Zr8Rh2CuAg (Pmma)

This crystal was built from Hf4RhCu (Cmmm) by replacing Hf by Zr, then making a 2 + 2 superlattice of Cu and Ag (100) planes ({110} on the underlying tetragonal axes).

VASP relaxed the cell in r2SCAN, with PBE PAW potentials (Cu, Zr_sv, Rh_pv, Ag), a 500 eV cutoff, Gaussian smearing of 0.1 eV. A copy was also relaxed with PBEsol (GPAW) and the machine-learned potential PET-OMAD-S.

Computing times, on virtual CPUs of a shared Intel Xeon server
Method | k-points | One run
r2SCAN (VASP) | 7×4×3 | not given
r2SCAN (GPAW) | 7×4×3 | 36 min on 8 CPUs
PBEsol (GPAW) | 7×4×3 | 12 min on 8 CPUs
PET-OMAD-S | n/a | under 1 s on 1 CPU
One run is the wall time to compute the 24-atom cell from scratch, at fixed geometry with those k-points, plus any analysis of its bands, orbitals and charges, which differs between methods.

The density of states is a broadened average over interpolated bands, and can be 20% or more from the value at the Fermi level itself. The k-mesh alone can make changes of about 3% in the density of states, so its trend here is hardly resolved.

Property | Method and value
Formation energy (eV/atom) | r2SCAN gives −0.355, PBEsol gives −0.347, PET-OMAD-S gives −0.330
Volume per atom (Å³) | r2SCAN gives 19.74, PBEsol gives 19.12, PET-OMAD-S gives 19.11
Bulk modulus (GPa) | PET-OMAD-S gives 122
Density of states within 0.4 eV of E_F (states/eV per atom) | r2SCAN gives 0.62, PBEsol gives 0.66

It has no band gap in r2SCAN.

At 0 K, PET-OMAD-S finds no imaginary vibration in a supercell of 48 atoms.

{"space_group": "Pmma (No. 51)", "abc_angstrom": [10.855, 4.681, 9.326], "angles": [90, 90, 90], "sites": [["Ag", "2f", 0.75, 0.5, 0.1237], ["Cu", "2f", 0.25, 0.5, 0.3736], ["Rh", "2e", 0.25, 0, 0.1243], ["Rh", "2e", 0.25, 0, 0.6259], ["Zr", "4i", 0.5923, 0, 0.1258], ["Zr", "4i", 0.0973, 0, 0.3757], ["Zr", "4j", 0.0943, 0.5, 0.1305], ["Zr", "4j", 0.0957, 0.5, 0.6198]]}